Relaxed structures: GaAl2As2Sb

In GaAl2As2Sb, every Ga atom was replaced by B or In. Each began in the structure of GaAl2As2Sb, and the atoms and the lattice relaxed within its symmetry.

BAl2As2Sb (I-4m2), relaxed in PBE (GPAW):
{"group": "I-4m2", "cell": {"a": 3.917, "c": 17.292}, "sites": [["Al", "4e", 0, 0, 0.3486], ["As", "4f", 0, 0.5, 0.065], ["B", "2a", 0, 0, 0], ["Sb", "2d", 0, 0.5, 0.75]]}

BAl2As2Sb (I-4m2), relaxed in r2SCAN (GPAW):
{"group": "I-4m2", "cell": {"a": 3.891, "c": 17.165}, "sites": [["Al", "4e", 0, 0, 0.3485], ["As", "4f", 0, 0.5, 0.0655], ["B", "2a", 0, 0, 0], ["Sb", "2d", 0, 0.5, 0.75]]}

InAl2As2Sb (I-4m2), relaxed in PBE (GPAW):
{"group": "I-4m2", "cell": {"a": 4.271, "c": 18.131}, "sites": [["Al", "4e", 0, 0, 0.3377], ["As", "4f", 0, 0.5, 0.0879], ["In", "2a", 0, 0, 0], ["Sb", "2d", 0, 0.5, 0.75]]}

InAl2As2Sb (I-4m2), held on the lattice of GaAl2As2Sb, relaxed in PBEsol (VASP):
{"group": "I-4m2", "cell": {"a": 4.132, "c": 17.511}, "sites": [["Al", "4e", 0, 0, 0.3386], ["As", "4f", 0, 0.5, 0.0877], ["In", "2a", 0, 0, 0], ["Sb", "2d", 0, 0.5, 0.75]]}

InAl2As2Sb (I-4m2), held on the lattice of GaAl2As2Sb, relaxed in PBE (GPAW):
{"group": "I-4m2", "cell": {"a": 4.182, "c": 17.713}, "sites": [["Al", "4e", 0, 0, 0.338], ["As", "4f", 0, 0.5, 0.0881], ["In", "2a", 0, 0, 0], ["Sb", "2d", 0, 0.5, 0.75]]}

InAl2As2Sb (I-4m2), held on the lattice of GaAl2As2Sb, relaxed in r2SCAN (GPAW):
{"group": "I-4m2", "cell": {"a": 4.135, "c": 17.536}, "sites": [["Al", "4e", 0, 0, 0.3383], ["As", "4f", 0, 0.5, 0.0879], ["In", "2a", 0, 0, 0], ["Sb", "2d", 0, 0.5, 0.75]]}
